Relaxed structures: SnSe2

In a sheet of SnSe2, a fraction x of the Se atoms was replaced by S. Every composition used one cell of 12 atoms with 8 of these sites, and the atoms and the in-plane lattice relaxed.

A sheet of Sn4Se5S3, relaxed in PBE (VASP):
12
Lattice="7.6137 0 0 -3.8068 6.5861 0 0 0 16.131" pbc="T T F"
Se 5.71 1.107 6.469
Se -0.004 4.385 6.46
Se 3.811 4.385 6.46
S 1.903 1.102 6.641
Sn -1.903 3.306 8.082
Sn 1.903 3.294 8.078
Sn -3.796 6.581 8.077
Sn -0.011 6.581 8.077
S -1.903 5.482 9.526
S 1.903 5.484 9.516
Se -0.002 2.198 9.7
Se 3.808 2.198 9.7

A sheet of Sn4Se3S5, relaxed in PBE (VASP):
12
Lattice="7.5283 0 0 -3.7641 6.5122 0 0 0 16.0903" pbc="T T F"
Se 0 4.339 6.393
S 1.883 1.09 6.577
S 5.645 1.09 6.577
S 3.764 4.338 6.57
Sn 3.764 0.001 8.031
Sn 1.891 3.262 8.031
Sn 5.637 3.262 8.031
Sn 3.764 6.501 8.036
S -1.878 5.421 9.485
S 1.878 5.421 9.485
Se 0 2.177 9.66
Se 3.764 2.173 9.667

A sheet of Sn2SeS3, relaxed in PBE (VASP):
12
Lattice="7.4812 0 0 -3.7406 6.4789 0 0 0 16.07" pbc="T T F"
Se 0 4.319 6.39
S 1.875 1.082 6.573
S 5.606 1.082 6.573
S 3.741 4.314 6.573
Sn 0 0 8.035
Sn 3.741 0 8.035
Sn -1.87 3.239 8.035
Sn 1.87 3.239 8.035
S 0 2.165 9.497
S -1.866 5.396 9.497
S 1.866 5.396 9.497
Se 3.741 2.16 9.68
